Relaxed structures: Ga3P2N

A uniaxial stress strained Ga3P2N along [001]. Positive strain is tensile. Indices refer to the conventional cell of the ordered crystal (Cmc21). The atoms and the rest of the lattice relaxed, so that the only stress is the imposed one.

Ga3P2N (Cmc21), +0.8% uniaxial strain along [001], relaxed in PBEsol (VASP):
{"group": "Cmc2_1", "cell": {"a": 10.846, "b": 6.225, "c": 5.953}, "sites": [["Ga", "4a", 0, 0.1316, 0.5405], ["Ga", "8b", 0.1464, 0.3066, 0.9798], ["N", "4a", 0, 0.1476, 0.8777], ["P", "8b", 0.1606, 0.3307, 0.3736]]}

Ga3P2N (Cmc21), +1.6% uniaxial strain along [001], relaxed in PBEsol (VASP):
{"group": "Cmc2_1", "cell": {"a": 10.833, "b": 6.217, "c": 6.0}, "sites": [["Ga", "4a", 0, 0.1316, 0.9589], ["Ga", "8b", 0.1465, 0.3069, 0.5197], ["N", "4a", 0, 0.1478, 0.6225], ["P", "8b", 0.1605, 0.3304, 0.1271]]}

Ga3P2N (Cmc21), +2.4% uniaxial strain along [001], relaxed in PBEsol (VASP):
{"group": "Cmc2_1", "cell": {"a": 10.82, "b": 6.209, "c": 6.047}, "sites": [["Ga", "4a", 0, 0.1315, 0.5417], ["Ga", "8b", 0.1465, 0.3071, 0.9808], ["N", "4a", 0, 0.1479, 0.8774], ["P", "8b", 0.1604, 0.33, 0.3722]]}

Ga3P2N (Cmc21), +2.4% uniaxial strain along [001], other dimensions held, relaxed in PBEsol (VASP):
{"group": "Cmc2_1", "cell": {"a": 10.86, "b": 6.234, "c": 6.047}, "sites": [["Ga", "4a", 0, 0.1315, 0.5411], ["Ga", "8b", 0.1465, 0.3071, 0.9806], ["N", "4a", 0, 0.148, 0.8776], ["P", "8b", 0.1605, 0.3302, 0.3725]]}
